Relaxed structures: AlPS4

Films of AlPS4 with (100) faces were cut to different thicknesses. Each has the bulk's composition, and bare surfaces. The in-plane lattice was held at the bulk's, and all atoms relaxed.

AlPS4 (I-4), relaxed in PBEsol (Quantum ESPRESSO):
{"group": "I-4", "cell": {"a": 5.516, "c": 8.605}, "sites": [["Al", "2a", 0, 0, 0], ["P", "2d", 0, 0.5, 0.75], ["S", "8g", 0.2188, 0.2697, 0.625]]}

The (100) surface of AlPS4 (I-4), 5.5 Å film, relaxed in PBEsol (Quantum ESPRESSO):
12
Lattice="8.6014 0 0 0 5.5149 0 0 0 18.2964" pbc="T T F"
S 1.404 4.278 6.261
S 3.713 1.238 6.359
P 2.508 0.002 7.47
Al 2.511 2.759 7.483
S 1.296 1.234 8.588
S 3.62 4.287 8.692
S 7.921 3.986 9.604
S 5.597 1.523 9.709
P 6.808 2.756 10.826
Al 6.812 5.513 10.813
S 8.014 1.52 11.938
S 5.705 3.995 12.035

The (100) surface of AlPS4 (I-4), 8.3 Å film, relaxed in PBEsol (Quantum ESPRESSO):
18
Lattice="8.6014 0 0 0 5.5149 0 0 0 21.0604" pbc="T T F"
S 1.085 4.02 6.473
S 3.405 1.003 6.552
P 2.189 5.162 7.543
Al 3.433 2.125 8.501
S 1.248 1.137 8.837
S 3.412 4.276 9.017
S 7.661 3.926 9.274
S 5.444 1.411 9.365
Al 0.126 0 10.53
P 6.478 2.757 10.53
S 5.444 4.104 11.695
S 7.661 1.589 11.787
S 3.412 1.239 12.044
S 1.248 4.378 12.224
Al 3.433 3.39 12.559
P 2.189 0.353 13.517
S 3.405 4.512 14.508
S 1.085 1.495 14.587

The (100) surface of AlPS4 (I-4), 11.1 Å film, relaxed in PBEsol (Quantum ESPRESSO):
24
Lattice="8.6014 0 0 0 5.5149 0 0 0 23.8243" pbc="T T F"
S 3.383 1.058 6.538
S 1.081 4.054 6.471
P 2.193 5.197 7.532
Al 3.414 2.165 8.494
S 1.236 1.157 8.837
S 3.418 4.313 8.995
S 7.542 3.974 9.227
S 5.394 1.408 9.412
P 6.467 2.768 10.523
Al 0.082 5.514 10.498
S 7.671 1.608 11.745
S 5.428 4.034 11.764
S 3.37 1.149 12.079
S 1.128 4.238 12.06
Al 4.382 2.758 13.326
P 2.166 5.504 13.301
S 1.093 1.35 14.412
S 3.241 4.299 14.597
S 7.719 3.959 14.83
S 5.536 1.601 14.987
Al 7.715 0.592 15.33
P 6.493 3.075 16.292
S 7.684 1.699 17.286
S 5.382 4.219 17.353
